Relaxed structures: Ti2Pd2Ni2InAl

In Ti2Pd2Ni2InAl, one Pd atom in 8 was replaced by Li, Fe or Ag. All runs used one cell of 32 atoms, in which the atoms and the lattice relaxed.

Li substituting for Pd in Ti2Pd2Ni2InAl (P-4m2), 1 in 8, relaxed in r2SCAN:
32
Lattice="0 8.5865 0 -8.5555 0 0 4.2777 4.2932 6.2981" pbc="T T T"
Ti -4.278 0.035 0.008
In -6.45 2.147 0.004
In -2.105 2.147 0.004
Ti -4.278 4.258 0.008
Ti 0 4.312 0.001
Ti 0 8.567 0.001
Ni -4.278 6.44 1.625
Ni 0 6.44 1.627
Ni -4.278 2.147 1.722
Pd -6.426 4.293 1.7
Pd -2.129 4.293 1.7
Pd -6.426 8.587 1.7
Pd -2.129 8.587 1.7
Ni 0 2.147 1.803
Al -4.278 4.295 3.146
Ti -2.122 6.44 3.127
Ti 2.122 6.44 3.127
Al -4.278 8.585 3.146
Al 0 4.275 3.167
Al 0 8.604 3.167
Ti -2.123 10.733 3.165
Ti 2.123 10.733 3.165
Pd -4.278 6.44 4.545
Ni -2.097 4.287 4.599
Ni 2.097 4.287 4.599
Pd 0 6.44 4.607
Ni -2.097 8.593 4.599
Ni 2.097 8.593 4.599
Pd -4.278 10.733 4.608
Li 0 10.733 4.682
In -2.095 10.733 6.26
In 2.095 10.733 6.26

Li substituting for Pd in Ti2Pd2Ni2InAl (P-4m2), 1 in 8, relaxed in PBEsol:
32
Lattice="0 8.5378 0 -8.5082 0 0 4.2541 4.2689 6.2749" pbc="T T T"
Ti -4.254 0.038 0.012
In -6.413 2.134 0.005
In -2.095 2.134 0.005
Ti -4.254 4.23 0.012
Ti 0 4.288 0.001
Ti 0 8.519 0.001
Ni -4.254 6.403 1.626
Ni 0 6.403 1.625
Ni -4.254 2.134 1.716
Pd -6.392 4.27 1.691
Pd -2.116 4.27 1.691
Pd -6.392 8.537 1.691
Pd -2.116 8.537 1.691
Ni 0 2.134 1.789
Al -4.254 4.271 3.133
Ti -2.11 6.403 3.115
Ti 2.11 6.403 3.115
Al -4.254 8.536 3.133
Al 0 4.25 3.158
Al 0 8.557 3.158
Ti -2.113 10.672 3.152
Ti 2.113 10.672 3.152
Pd -4.254 6.403 4.536
Ni -2.092 4.267 4.579
Ni 2.092 4.267 4.579
Pd 0 6.403 4.593
Ni -2.092 8.539 4.579
Ni 2.092 8.539 4.579
Pd -4.254 10.672 4.593
Li 0 10.672 4.668
In -2.08 10.672 6.235
In 2.08 10.672 6.235

Li substituting for Pd in Ti2Pd2Ni2InAl (P-4m2), 1 in 8, relaxed in r2SCAN+rVV10:
32
Lattice="0 8.5609 0 -8.5293 0 0 4.2646 4.2804 6.2758" pbc="T T T"
Ti -4.265 0.032 0.008
In -6.428 2.14 0.005
In -2.101 2.14 0.005
Ti -4.265 4.248 0.008
Ti 0 4.298 0
Ti 0 8.543 0
Ni -4.265 6.421 1.619
Ni 0 6.421 1.621
Ni -4.265 2.14 1.711
Pd -6.408 4.281 1.692
Pd -2.121 4.281 1.692
Pd -6.408 8.56 1.692
Pd -2.121 8.56 1.692
Ni 0 2.14 1.788
Al -4.265 4.281 3.134
Ti -2.116 6.421 3.116
Ti 2.116 6.421 3.116
Al -4.265 8.56 3.134
Al 0 4.261 3.158
Al 0 8.58 3.158
Ti -2.115 10.701 3.154
Ti 2.115 10.701 3.154
Pd -4.265 6.421 4.534
Ni -2.095 4.276 4.586
Ni 2.095 4.276 4.586
Pd 0 6.421 4.593
Ni -2.095 8.566 4.586
Ni 2.095 8.566 4.586
Pd -4.265 10.701 4.593
Li 0 10.701 4.667
In -2.088 10.701 6.237
In 2.088 10.701 6.237

Fe substituting for Pd in Ti2Pd2Ni2InAl (P-4m2), 1 in 8, relaxed in r2SCAN:
32
Lattice="0 8.5902 0 -8.57 0 0 4.285 4.2951 6.2379" pbc="T T T"
In -6.429 2.148 0.001
In -2.141 2.148 0.001
Ni -4.285 6.443 1.605
Ni -4.285 2.148 1.662
Ni 0 2.148 1.73
Pd -6.447 4.293 1.684
Pd -2.123 4.293 1.684
Ni 0 6.443 1.672
Pd -6.447 8.592 1.684
Pd -2.123 8.592 1.684
Al -4.285 4.28 3.099
Ti -2.141 6.443 3.116
Ti 2.141 6.443 3.116
Al -4.285 8.605 3.099
Al 0 4.252 3.158
Al 0 8.634 3.158
Ti -2.055 10.738 3.181
Ti 2.055 10.738 3.181
Pd -4.285 6.443 4.515
Pd -4.285 10.738 4.547
Ni -2.095 4.257 4.573
Ni 2.095 4.257 4.573
Pd 0 6.443 4.558
Ni -2.095 8.629 4.573
Ni 2.095 8.629 4.573
Fe 0 10.738 4.621
Ti -4.285 4.299 6.23
Ti -4.285 8.587 6.23
Ti 0 8.671 6.159
In -2.141 10.738 6.228
In 2.141 10.738 6.228
Ti 0 12.805 6.159

Fe substituting for Pd in Ti2Pd2Ni2InAl (P-4m2), 1 in 8, relaxed in PBEsol:
32
Lattice="0 8.5395 0 -8.5177 0 0 4.2588 4.2697 6.2222" pbc="T T T"
In -6.38 2.135 0.004
In -2.138 2.135 0.004
Ni -4.259 6.405 1.629
Ni -4.259 2.135 1.673
Ni 0 2.135 1.708
Pd -6.402 4.27 1.675
Pd -2.116 4.27 1.675
Ni 0 6.405 1.673
Pd -6.402 8.539 1.675
Pd -2.116 8.539 1.675
Al 0 4.229 3.145
Al -4.259 4.256 3.095
Ti -6.387 6.405 3.11
Ti -2.131 6.405 3.11
Al -4.259 8.553 3.095
Al 0 8.581 3.145
Ti -2.04 10.674 3.173
Ti 2.04 10.674 3.173
Pd -4.259 6.405 4.527
Pd 0 6.405 4.543
Pd -4.259 10.674 4.539
Ni -2.094 4.241 4.557
Ni 2.094 4.241 4.557
Ni -2.094 8.568 4.557
Ni 2.094 8.568 4.557
Fe 0 10.674 4.596
Ti 0 8.627 6.137
Ti 0 12.721 6.137
Ti -4.259 4.272 6.216
Ti -4.259 8.537 6.216
In -2.122 10.674 6.21
In 2.122 10.674 6.21

Fe substituting for Pd in Ti2Pd2Ni2InAl (P-4m2), 1 in 8, relaxed in r2SCAN+rVV10:
32
Lattice="0 8.5628 0 -8.5431 0 0 4.2716 4.2814 6.2185" pbc="T T T"
In -6.41 2.141 0.001
In -2.133 2.141 0.001
Ni -4.272 6.422 1.599
Ni -4.272 2.141 1.654
Ni 0 2.141 1.72
Pd -6.427 4.279 1.675
Pd -2.116 4.279 1.675
Ni 0 6.422 1.665
Pd -6.427 8.565 1.675
Pd -2.116 8.565 1.675
Al 0 4.238 3.15
Al -4.272 4.267 3.089
Ti -2.134 6.422 3.106
Ti 2.134 6.422 3.106
Al -4.272 8.578 3.089
Al 0 8.606 3.15
Ti -2.05 10.704 3.17
Ti 2.05 10.704 3.17
Pd -4.272 6.422 4.503
Pd 0 6.422 4.547
Pd -4.272 10.704 4.534
Ni -2.093 4.246 4.561
Ni 2.093 4.246 4.561
Ni -2.093 8.599 4.561
Ni 2.093 8.599 4.561
Fe 0 10.704 4.608
Ti 0 8.64 6.145
Ti 0 12.767 6.145
Ti -4.272 4.285 6.21
Ti -4.272 8.559 6.21
In -2.133 10.704 6.209
In 2.133 10.704 6.209

Ag substituting for Pd in Ti2Pd2Ni2InAl (P-4m2), 1 in 8, relaxed in r2SCAN:
32
Lattice="0 8.5868 0 -8.5917 0 0 4.2959 4.2934 6.343" pbc="T T T"
Ti -4.296 0.047 0.037
Ti -4.296 4.246 0.037
In -6.46 6.44 0.009
In -2.132 6.44 0.009
Ni -4.296 2.147 1.716
Ni 0 2.147 1.746
Pd -6.449 4.29 1.715
Pd -2.142 4.29 1.715
Ni -4.296 6.44 1.687
Ni 0 6.44 1.705
Pd -6.449 8.59 1.715
Pd -2.142 8.59 1.715
Ti -6.414 2.147 3.153
Ti -2.178 2.147 3.153
Al -4.296 4.3 3.167
Al 0 4.313 3.162
Ti -6.447 6.44 3.165
Ti -2.144 6.44 3.165
Al -4.296 8.58 3.167
Al 0 8.567 3.162
Ni -2.157 4.302 4.62
Ni 2.157 4.302 4.62
Pd -4.296 6.44 4.608
Pd 0 6.44 4.637
Ni -2.157 8.578 4.62
Ni 2.157 8.578 4.62
Pd -4.296 10.734 4.63
Ag 0 10.734 4.674
Ti -4.296 4.293 6.341
In -2.167 6.44 6.339
In 2.167 6.44 6.339
Ti -4.296 8.587 6.341

Ag substituting for Pd in Ti2Pd2Ni2InAl (P-4m2), 1 in 8, relaxed in PBEsol:
32
Lattice="0 8.5376 0 -8.5426 0 0 4.2713 4.2688 6.3202" pbc="T T T"
Ti -4.271 0.047 0.037
Ti -4.271 4.222 0.037
In -6.422 6.403 0.008
In -2.12 6.403 0.008
Ni -4.271 2.134 1.712
Ni 0 2.134 1.739
Pd -6.413 4.266 1.706
Pd -2.13 4.266 1.706
Ni -4.271 6.403 1.687
Ni 0 6.403 1.702
Pd -6.413 8.541 1.706
Pd -2.13 8.541 1.706
Ti -6.377 2.134 3.142
Ti -2.165 2.134 3.142
Al -4.271 4.275 3.155
Al 0 4.287 3.152
Ti -6.41 6.403 3.153
Ti -2.132 6.403 3.153
Al -4.271 8.532 3.155
Al 0 8.519 3.152
Ni -2.146 4.278 4.6
Ni 2.146 4.278 4.6
Pd -4.271 6.403 4.596
Pd 0 6.403 4.623
Ni -2.146 8.528 4.6
Ni 2.146 8.528 4.6
Pd -4.271 10.672 4.617
Ag 0 10.672 4.66
Ti -4.271 4.269 6.319
In -2.154 6.403 6.316
In 2.154 6.403 6.316
Ti -4.271 8.538 6.319

Ag substituting for Pd in Ti2Pd2Ni2InAl (P-4m2), 1 in 8, relaxed in r2SCAN+rVV10:
32
Lattice="0 8.5617 0 -8.5659 0 0 4.2829 4.2808 6.3184" pbc="T T T"
Ti -4.283 0.045 0.035
Ti -4.283 4.236 0.035
In -6.44 6.421 0.008
In -2.126 6.421 0.008
Ni -4.283 2.14 1.705
Ni 0 2.14 1.734
Pd -6.43 4.278 1.706
Pd -2.136 4.278 1.706
Ni -4.283 6.421 1.678
Ni 0 6.421 1.695
Pd -6.43 8.565 1.706
Pd -2.136 8.565 1.706
Ti -6.395 2.14 3.141
Ti -2.171 2.14 3.141
Al -4.283 4.287 3.155
Al 0 4.3 3.151
Ti -6.428 6.421 3.153
Ti -2.138 6.421 3.153
Al 0 8.542 3.151
Al -4.283 8.556 3.155
Ni -2.151 4.289 4.606
Ni 2.151 4.289 4.606
Pd -4.283 6.421 4.593
Pd 0 6.421 4.621
Ni -2.151 8.553 4.606
Ni 2.151 8.553 4.606
Pd -4.283 10.702 4.615
Ag 0 10.702 4.656
Ti -4.283 4.281 6.316
In -2.16 6.421 6.315
In 2.16 6.421 6.315
Ti -4.283 8.561 6.316
